Relaxed structures: SrHOI

One point defect at a time was put into SrHOI: H vacancy; O interstitial; I interstitial. The perfect cell has 32 atoms. Its lattice was held, and the atoms relaxed.

A neutral H vacancy in SrHOI (P63mc), 32-atom cell, spin-polarized, relaxed in HSE06:
{"group": "P3m1", "cell": {"a": 8.547, "c": 11.591}, "sites": [["H", "1b", "1/3", "2/3", 0.3632], ["H", "3d", 0.3316, 0.1658, 0.8622], ["H", "3d", 0.3348, 0.1674, 0.364], ["I", "1a", 0, 0, 0.6976], ["I", "1c", "2/3", "1/3", 0.1977], ["I", "3d", 0.0026, 0.5013, 0.6991], ["I", "3d", 0.1671, 0.3343, 0.1968], ["O", "1b", "1/3", "2/3", 0.4465], ["O", "1b", "1/3", "2/3", 0.966], ["O", "3d", 0.3328, 0.1664, 0.9455], ["O", "3d", 0.334, 0.167, 0.4473], ["Sr", "1a", 0, 0, 0.9976], ["Sr", "1c", "2/3", "1/3", 0.5009], ["Sr", "3d", 0.1668, 0.3336, 0.4981], ["Sr", "3d", 0.5022, 0.0044, 0.9962]]}

A neutral H vacancy in SrHOI (P63mc), 32-atom cell, spin-polarized, relaxed in PBEsol:
{"group": "P3m1", "cell": {"a": 8.425, "c": 11.389}, "sites": [["H", "1b", "1/3", "2/3", 0.3599], ["H", "3d", 0.3319, 0.166, 0.8593], ["H", "3d", 0.3331, 0.1666, 0.3605], ["I", "1a", 0, 0, 0.6994], ["I", "1c", "2/3", "1/3", 0.1995], ["I", "3d", 0.0013, 0.5006, 0.7001], ["I", "3d", 0.1653, 0.3306, 0.2018], ["O", "1b", "1/3", "2/3", 0.4461], ["O", "1b", "1/3", "2/3", 0.9721], ["O", "3d", 0.3311, 0.1655, 0.9455], ["O", "3d", 0.3334, 0.1667, 0.4468], ["Sr", "1a", 0, 0, 0.9969], ["Sr", "1c", "2/3", "1/3", 0.4986], ["Sr", "3d", 0.0045, 0.5022, 0.9956], ["Sr", "3d", 0.1668, 0.3336, 0.4986]]}

A neutral H vacancy in SrHOI (P63mc), 32-atom cell, spin-polarized, relaxed in r2SCAN:
{"group": "P3m1", "cell": {"a": 8.554, "c": 11.512}, "sites": [["H", "1b", "1/3", "2/3", 0.3623], ["H", "3d", 0.3319, 0.166, 0.8614], ["H", "3d", 0.335, 0.1675, 0.3632], ["I", "1a", 0, 0, 0.6983], ["I", "1c", "2/3", "1/3", 0.1989], ["I", "3d", 0.0028, 0.5014, 0.7001], ["I", "3d", 0.1669, 0.3338, 0.1979], ["O", "1b", "1/3", "2/3", 0.4464], ["O", "1b", "1/3", "2/3", 0.9662], ["O", "3d", 0.3326, 0.1663, 0.9456], ["O", "3d", 0.334, 0.167, 0.4473], ["Sr", "1a", 0, 0, 0.9969], ["Sr", "1c", "2/3", "1/3", 0.5004], ["Sr", "3d", 0.1668, 0.3336, 0.4978], ["Sr", "3d", 0.5017, 0.0034, 0.9959]]}

A neutral H vacancy in SrHOI (P63mc), 32-atom cell, spin-polarized, relaxed in r2SCAN+rVV10:
{"group": "P3m1", "cell": {"a": 8.494, "c": 11.421}, "sites": [["H", "1b", "1/3", "2/3", 0.361], ["H", "3d", 0.3318, 0.1659, 0.8603], ["H", "3d", 0.3354, 0.1677, 0.362], ["I", "1a", 0, 0, 0.6993], ["I", "1c", "2/3", "1/3", 0.2003], ["I", "3d", 0.0034, 0.5017, 0.7013], ["I", "3d", 0.1669, 0.3338, 0.1989], ["O", "1b", "1/3", "2/3", 0.4459], ["O", "1b", "1/3", "2/3", 0.9652], ["O", "3d", 0.3326, 0.1663, 0.9452], ["O", "3d", 0.3341, 0.167, 0.4469], ["Sr", "1a", 0, 0, 0.9972], ["Sr", "1c", "2/3", "1/3", 0.5011], ["Sr", "3d", 0.1668, 0.3336, 0.498], ["Sr", "3d", 0.5017, 0.0034, 0.9963]]}

A neutral O interstitial in SrHOI (P63mc), 32-atom cell, relaxed in HSE06:
33
Lattice="4.2737 -7.4023 0 -8.5475 0 0 0 0 -11.5908" pbc="T T T"
Sr -4.295 -4.841 -11.576
Sr -2.229 -1.265 -11.572
Sr -6.341 -1.276 -11.523
O 4.244 -7.387 -11.047
O -2.071 -3.743 -10.994
O 0.011 -7.308 -10.904
O 2.06 -3.762 -10.909
H 4.246 -7.382 -10.083
H -2.041 -3.763 -10.03
H 0.023 -7.255 -9.942
H 2.021 -3.802 -9.947
I -4.305 -4.942 -8.132
I -0.06 -4.897 -8.065
I -6.517 -1.17 -8.132
I -2.143 -1.194 -8.132
Sr -4.357 -2.413 -6.023
Sr -2.196 -6.15 -5.799
Sr 2.088 -6.136 -5.8
Sr -0.043 -2.421 -5.8
O -0.05 -7.401 -5.273
O -6.433 -3.651 -5.274
O 4.226 -7.372 -5.215
O -2.233 -3.646 -5.166
H -6.421 -3.628 -4.308
H -4.337 -0.021 -4.308
H 4.222 -7.369 -4.249
H -1.985 -3.78 -4.243
I -3.8 -2.767 -2.738
I -2.024 -6.322 -2.361
I 0.178 -2.497 -2.361
I 2.185 -6.206 -2.348
O -4.373 -2.401 -0.927
Sr 0.009 -4.943 -0.04

A neutral O interstitial in SrHOI (P63mc), 32-atom cell, relaxed in PBEsol:
33
Lattice="4.2125 -7.2962 0 -8.4249 0 0 0 0 -11.3886" pbc="T T T"
Sr -6.256 -1.26 -11.322
O 4.171 -7.28 -10.869
O -2.047 -3.688 -10.806
O 0.008 -7.212 -10.701
O 2.031 -3.708 -10.698
H 4.166 -7.28 -9.889
H -2.017 -3.706 -9.826
H 0.03 -7.153 -9.723
H 1.988 -3.756 -9.72
I -4.247 -4.865 -8.015
I -0.075 -4.817 -7.956
I -2.118 -1.176 -8.018
I -6.432 -1.141 -8.006
Sr -4.301 -2.373 -5.907
Sr -2.176 -6.06 -5.703
Sr 2.05 -6.041 -5.717
Sr -0.046 -2.37 -5.711
O -0.057 -7.285 -5.182
O 2.073 -3.593 -5.184
O 4.157 -7.258 -5.119
O -2.202 -3.585 -5.014
H -6.35 -3.572 -4.203
H -4.285 -0.002 -4.2
H 4.145 -7.252 -4.136
H -1.851 -3.774 -4.113
I -3.664 -2.756 -2.742
I -1.975 -6.252 -2.35
I 0.206 -2.469 -2.354
I 2.161 -6.116 -2.344
O -4.346 -2.366 -0.947
Sr 0.01 -4.876 -0.041
Sr -4.238 -4.766 -0.014
Sr -2.211 -1.254 -0.019

A neutral O interstitial in SrHOI (P63mc), 32-atom cell, relaxed in r2SCAN:
33
Lattice="4.2772 -7.4083 0 -8.5544 0 0 0 0 -11.5115" pbc="T T T"
Sr -2.24 -1.262 -11.51
Sr -6.358 -1.268 -11.433
O 4.236 -7.382 -10.981
O -2.082 -3.738 -10.931
O 0.006 -7.315 -10.823
O 2.061 -3.758 -10.828
H 4.231 -7.379 -10.014
H -2.061 -3.751 -9.963
H 0.025 -7.264 -9.858
H 2.027 -3.8 -9.862
I -4.306 -4.947 -8.09
I -6.52 -1.173 -8.079
I -2.143 -1.204 -8.089
I -0.061 -4.902 -8.023
Sr -4.357 -2.42 -5.972
Sr -2.197 -6.161 -5.756
Sr 2.093 -6.145 -5.766
Sr -0.039 -2.424 -5.756
O 4.231 -7.381 -5.178
O -6.436 -3.66 -5.24
O -4.324 -0.001 -5.239
O -2.234 -3.652 -5.111
H -6.425 -3.642 -4.271
H -4.333 -0.02 -4.271
H 4.225 -7.377 -4.209
H -1.947 -3.811 -4.2
I -3.779 -2.775 -2.728
I -2.017 -6.335 -2.353
I 0.195 -2.502 -2.353
I 2.181 -6.203 -2.348
O -4.403 -2.385 -0.92
Sr 0.006 -4.944 -0.025
Sr -4.304 -4.836 -0.001

A neutral O interstitial in SrHOI (P63mc), 32-atom cell, relaxed in r2SCAN+rVV10:
33
Lattice="4.247 -7.356 0 -8.494 0 0 0 0 -11.4209" pbc="T T T"
Sr -6.323 -1.251 -11.338
O 4.199 -7.324 -10.892
O -2.07 -3.706 -10.843
O 0.005 -7.262 -10.732
O 2.046 -3.725 -10.73
H 4.189 -7.322 -9.924
H -2.052 -3.714 -9.875
H 0.027 -7.211 -9.766
H 2.012 -3.767 -9.764
I -4.274 -4.92 -8.041
I -0.06 -4.872 -7.974
I -6.475 -1.168 -8.023
I -2.125 -1.201 -8.041
Sr -4.324 -2.411 -5.933
Sr -2.179 -6.121 -5.714
Sr 2.08 -6.109 -5.728
Sr -0.037 -2.413 -5.713
O -6.388 -3.642 -5.196
O -4.291 -0.008 -5.197
O 4.203 -7.333 -5.132
O -2.211 -3.63 -5.071
H 4.197 -7.33 -4.163
H -1.929 -3.795 -4.157
H -6.374 -3.626 -4.227
H -4.298 -0.027 -4.228
I -3.744 -2.735 -2.719
I -2.001 -6.285 -2.34
I 2.169 -6.152 -2.341
I 0.198 -2.475 -2.34
O -4.392 -2.369 -0.92
Sr 0.007 -4.905 -0.024
Sr -4.276 -4.801 -0.008
Sr -2.227 -1.249 -0.011

A neutral I interstitial in SrHOI (P63mc), 32-atom cell, spin-polarized, relaxed in HSE06:
33
Lattice="4.2737 -7.4023 0 -8.5475 0 0 0 0 -11.5908" pbc="T T T"
Sr -3.936 -5.13 -11.532
Sr 0.054 -4.888 -11.541
Sr -6.424 -1.303 -11.541
O -1.941 -3.491 -11.169
O -0.084 -0.274 -11.169
O -6.265 -3.785 -10.991
O -1.783 -6.373 -10.776
H -1.989 -3.365 -10.215
H -0.217 -0.296 -10.215
I -3.62 -0.378 -10.128
H -6.208 -3.818 -10.029
H -1.836 -6.342 -9.814
I -4.106 -5.032 -8.132
I 0.148 -4.892 -7.961
I -1.728 -1.47 -8.007
I -6.373 -1.384 -7.961
Sr -1.962 -6.269 -5.781
Sr 2.325 -6.277 -5.804
Sr -4.086 -2.577 -5.804
Sr 0.244 -2.608 -5.635
O -6.152 -3.85 -5.21
O -1.969 -3.79 -5.175
O -8.387 -0.101 -5.175
O -4.072 -0.116 -5.243
H -4.085 -0.109 -4.278
H -6.093 -3.884 -4.248
H -2.025 -3.836 -4.212
H -8.374 -0.03 -4.212
I 0.458 -2.732 -2.458
I -1.937 -6.284 -2.441
I 2.286 -6.124 -2.411
I -4.237 -2.619 -2.411
Sr -1.786 -1.436 -0.791

A neutral I interstitial in SrHOI (P63mc), 32-atom cell, spin-polarized, relaxed in PBEsol:
33
Lattice="4.2125 -7.2962 0 -8.4249 0 0 0 0 -11.3886" pbc="T T T"
Sr -3.918 -5.034 -11.352
Sr 0.048 -4.802 -11.341
Sr -6.349 -1.288 -11.341
O -1.946 -3.433 -10.968
O -0.106 -0.246 -10.968
O -6.162 -3.739 -10.792
O -1.77 -6.274 -10.545
H -1.995 -3.281 -10.002
I -3.614 -0.345 -9.983
H -0.262 -0.28 -10.002
H -6.107 -3.77 -9.814
H -1.848 -6.23 -9.568
I -4.037 -4.965 -8.025
I 0.161 -4.821 -7.855
I -1.639 -1.486 -7.909
I -6.276 -1.377 -7.855
Sr -1.919 -6.189 -5.689
Sr 2.31 -6.208 -5.736
Sr -4 -2.545 -5.736
Sr 0.253 -2.578 -5.538
O -4.003 -0.121 -5.154
O -6.045 -3.806 -5.143
O -1.925 -3.753 -5.074
O -8.243 -0.104 -5.074
H -5.971 -3.849 -4.165
H -4.009 -0.118 -4.172
H -1.995 -3.801 -4.096
H -8.237 -0.02 -4.096
I -1.9 -6.199 -2.388
I 2.252 -6.013 -2.408
I 0.454 -2.694 -2.419
I -4.198 -2.592 -2.408
Sr -1.786 -1.401 -0.798

A neutral I interstitial in SrHOI (P63mc), 32-atom cell, spin-polarized, relaxed in r2SCAN:
33
Lattice="4.2772 -7.4083 0 -8.5544 0 0 0 0 -11.5115" pbc="T T T"
Sr -3.957 -5.124 -11.461
Sr 0.054 -4.886 -11.457
Sr -6.435 -1.309 -11.457
O -1.953 -3.498 -11.083
O -0.085 -0.264 -11.083
O -6.261 -3.793 -10.918
O -1.796 -6.371 -10.678
H -2.004 -3.387 -10.124
I -3.644 -0.366 -10.101
H -0.207 -0.276 -10.124
H -6.205 -3.826 -9.952
H -1.854 -6.338 -9.714
I -4.106 -5.038 -8.092
I 0.15 -4.897 -7.924
I -1.727 -1.473 -7.946
I -6.377 -1.385 -7.924
Sr 2.329 -6.287 -5.773
Sr -4.084 -2.577 -5.773
Sr -1.962 -6.275 -5.742
Sr 0.244 -2.61 -5.606
O -6.157 -3.854 -5.189
O -4.078 -0.115 -5.208
O -1.966 -3.798 -5.139
O -8.387 -0.102 -5.139
H -6.094 -3.89 -4.224
H -2.025 -3.841 -4.174
H -4.089 -0.109 -4.24
H -8.379 -0.03 -4.174
I -1.929 -6.294 -2.416
I 2.298 -6.134 -2.408
I 0.462 -2.736 -2.446
I -4.232 -2.628 -2.408
Sr -1.781 -1.441 -0.786

A neutral I interstitial in SrHOI (P63mc), 32-atom cell, spin-polarized, relaxed in r2SCAN+rVV10:
33
Lattice="4.247 -7.356 0 -8.494 0 0 0 0 -11.4209" pbc="T T T"
Sr -3.939 -5.082 -11.38
Sr 0.056 -4.849 -11.371
Sr -6.39 -1.302 -11.371
O -1.946 -3.47 -10.986
O -0.092 -0.258 -10.986
O -6.207 -3.772 -10.828
O -1.788 -6.324 -10.585
H -1.996 -3.367 -10.025
I -3.624 -0.359 -10.026
H -0.205 -0.266 -10.025
H -6.154 -3.803 -9.862
H -1.851 -6.288 -9.62
I -4.077 -5.002 -8.042
I 0.152 -4.86 -7.878
I -1.703 -1.469 -7.896
I -6.333 -1.38 -7.878
Sr -1.948 -6.231 -5.704
Sr 2.313 -6.247 -5.739
Sr -4.05 -2.558 -5.739
Sr 0.243 -2.592 -5.565
O -6.11 -3.829 -5.154
O -4.051 -0.113 -5.165
O -1.95 -3.773 -5.093
O -8.325 -0.103 -5.093
H -6.042 -3.867 -4.189
H -4.061 -0.108 -4.196
H -2.012 -3.816 -4.127
H -8.319 -0.028 -4.127
I -1.913 -6.252 -2.398
I 2.281 -6.085 -2.399
I 0.462 -2.719 -2.433
I -4.208 -2.611 -2.399
Sr -1.772 -1.429 -0.787
